Relaxed structures: Ta4Rh

Films of Ta4Rh with (110) faces were cut to different thicknesses. Each has the bulk's composition, and bare surfaces. Indices refer to the conventional cell of the ordered crystal (I4/m). On the cubic axes of the simpler crystal in which Rh and Ta aren't told apart, (110) is of the type {310}. The in-plane lattice was held at the bulk's, and all atoms relaxed.

Ta4Rh (I4/m), relaxed in r2SCAN+D3(BJ)-ATM:
{"group": "I4/m", "cell": {"a": 7.159, "c": 3.309}, "sites": [["Rh", "2a", 0, 0, 0], ["Ta", "8h", 0.0985, 0.7015, 0.5]]}

The (110) surface of Ta4Rh (I4/m), 5.0 Å film, relaxed in r2SCAN:
5
Lattice="3.316 0 0 -1.658 5.074 0 0 0 17.0083" pbc="T T F"
Ta 0 1.198 6.762
Ta 1.658 3.215 7.492
Rh 1.658 0 8.504
Ta 0 1.859 9.517
Ta 1.658 3.876 10.246

The (110) surface of Ta4Rh (I4/m), 5.0 Å film, relaxed in PBEsol:
5
Lattice="3.3006 0 0 -1.6503 5.0407 0 0 0 17.0083" pbc="T T F"
Ta 0 1.186 6.774
Ta 1.65 3.203 7.496
Rh 1.65 0 8.504
Ta 0 1.838 9.513
Ta 1.65 3.855 10.235

The (110) surface of Ta4Rh (I4/m), 5.0 Å film, relaxed in r2SCAN+D3(BJ)-ATM:
5
Lattice="3.3085 0 0 -1.6542 5.0625 0 0 0 17.0083" pbc="T T F"
Ta 0 1.192 6.753
Ta 1.654 3.205 7.487
Rh 1.654 0 8.504
Ta 0 1.857 9.521
Ta 1.654 3.871 10.256

The (110) surface of Ta4Rh (I4/m), 10.1 Å film, relaxed in r2SCAN:
10
Lattice="3.316 0 0 -1.658 5.074 0 0 0 22.0497" pbc="T T F"
Ta 0 0.932 6.696
Ta 1.658 3.037 7.408
Rh 0 5.062 8.498
Ta 0 2.047 9.473
Ta 1.658 4.062 10.523
Ta 1.658 1.012 11.527
Ta 0 3.027 12.577
Rh 0 0.012 13.551
Ta 1.658 2.037 14.642
Ta 0 4.142 15.353

The (110) surface of Ta4Rh (I4/m), 10.1 Å film, relaxed in PBEsol:
10
Lattice="3.3006 0 0 -1.6503 5.0407 0 0 0 22.0497" pbc="T T F"
Ta 0 0.939 6.723
Ta 1.65 3.035 7.426
Rh 0 5.031 8.536
Ta 0 2.043 9.479
Ta 1.65 4.037 10.527
Ta 1.65 1.003 11.523
Ta 0 2.997 12.57
Rh 0 0.01 13.514
Ta 1.65 2.006 14.624
Ta 0 4.101 15.327

The (110) surface of Ta4Rh (I4/m), 10.1 Å film, relaxed in r2SCAN+D3(BJ)-ATM:
10
Lattice="3.3085 0 0 -1.6542 5.0625 0 0 0 22.0497" pbc="T T F"
Ta 0 0.926 6.696
Ta 1.654 3.032 7.41
Rh 0 5.051 8.507
Ta 0 2.041 9.476
Ta 1.654 4.052 10.523
Ta 1.654 1.011 11.527
Ta 0 3.021 12.574
Rh 0 0.012 13.542
Ta 1.654 2.03 14.64
Ta 0 4.136 15.354

The (110) surface of Ta4Rh (I4/m), 15.1 Å film, relaxed in r2SCAN:
15
Lattice="3.316 0 0 -1.658 5.074 0 0 0 27.0911" pbc="T T F"
Ta 0 0.954 6.679
Ta 1.658 3.043 7.392
Rh 0 5.071 8.485
Ta 0 2.049 9.462
Ta 1.658 4.062 10.502
Ta 1.658 1.014 11.53
Ta 0 3.057 12.533
Rh 0 0 13.546
Ta 1.658 2.017 14.558
Ta 0 4.06 15.562
Ta 0 1.012 16.589
Ta 1.658 3.025 17.629
Rh 1.658 0.003 18.606
Ta 0 2.031 19.699
Ta 1.658 4.12 20.412

The (110) surface of Ta4Rh (I4/m), 15.1 Å film, relaxed in PBEsol:
15
Lattice="3.3006 0 0 -1.6503 5.0407 0 0 0 27.0911" pbc="T T F"
Ta 0 0.968 6.717
Ta 1.65 3.044 7.431
Rh 1.65 0.001 8.532
Ta 0 2.043 9.485
Ta 1.65 4.039 10.524
Ta 1.65 1.009 11.542
Ta 0 3.034 12.54
Rh 0 0 13.546
Ta 1.65 2.007 14.551
Ta 0 4.032 15.549
Ta 0 1.002 16.567
Ta 1.65 2.998 17.606
Rh 0 5.04 18.559
Ta 0 1.997 19.66
Ta 1.65 4.072 20.374

The (110) surface of Ta4Rh (I4/m), 15.1 Å film, relaxed in r2SCAN+D3(BJ)-ATM:
15
Lattice="3.3085 0 0 -1.6542 5.0625 0 0 0 27.0911" pbc="T T F"
Ta 0 0.947 6.684
Ta 1.654 3.038 7.4
Rh 0 5.059 8.499
Ta 0 2.043 9.47
Ta 1.654 4.052 10.509
Ta 1.654 1.011 11.534
Ta 0 3.049 12.536
Rh 0 0 13.546
Ta 1.654 2.013 14.555
Ta 0 4.052 15.557
Ta 0 1.011 16.582
Ta 1.654 3.019 17.621
Rh 1.654 0.004 18.592
Ta 0 2.025 19.691
Ta 1.654 4.115 20.407
